Relaxed structures: ZnSiN2

Superlattices of ZnSiN2 and MgSiN2 were built with (0001) interfaces. Each has n planes of Zn and then n of Mg, and n was varied. Indices refer to the conventional cell of the ordered crystal (P3m1). Each stands free: its atoms and lattice relaxed, so the two kinds of layer share one in-plane lattice. The two pure crystals are given unstrained, in the same structure.

MgZnSi2N4 (P3m1), 1 + 1 superlattice, relaxed in PBEsol (VASP):
{"group": "P3m1", "cell": {"a": 3.065, "c": 10.482}, "sites": [["Mg", "1a", 0, 0, 0.4942], ["N", "1a", 0, 0, 0.198], ["N", "1a", 0, 0, 0.7012], ["N", "1b", "1/3", "2/3", 0.4177], ["N", "1b", "1/3", "2/3", 0.9228], ["Si", "1b", "1/3", "2/3", 0.261], ["Si", "1b", "1/3", "2/3", 0.7651], ["Zn", "1a", 0, 0, 0.0002]]}

MgZnSi2N4 (P3m1), 2 + 2 superlattice, relaxed in PBEsol (VASP):
{"group": "P3m1", "cell": {"a": 3.065, "c": 20.963}, "sites": [["Mg", "1a", 0, 0, 0.246], ["Mg", "1a", 0, 0, 0.4981], ["N", "1a", 0, 0, 0.0979], ["N", "1a", 0, 0, 0.3495], ["N", "1a", 0, 0, 0.6017], ["N", "1a", 0, 0, 0.8501], ["N", "1b", "1/3", "2/3", 0.2078], ["N", "1b", "1/3", "2/3", 0.4599], ["N", "1b", "1/3", "2/3", 0.7124], ["N", "1b", "1/3", "2/3", 0.9603], ["Si", "1b", "1/3", "2/3", 0.1294], ["Si", "1b", "1/3", "2/3", 0.3816], ["Si", "1b", "1/3", "2/3", 0.6336], ["Si", "1b", "1/3", "2/3", 0.8815], ["Zn", "1a", 0, 0, 0.7511], ["Zn", "1a", 0, 0, 0.999]]}

MgSiN2 (P3m1), relaxed in PBEsol (VASP):
{"group": "P3m1", "cell": {"a": 3.086, "c": 5.272}, "sites": [["Mg", "1c", "2/3", "1/3", 0.9908], ["N", "1a", 0, 0, 0.8398], ["N", "1c", "2/3", "1/3", 0.401], ["Si", "1a", 0, 0, 0.5284]]}
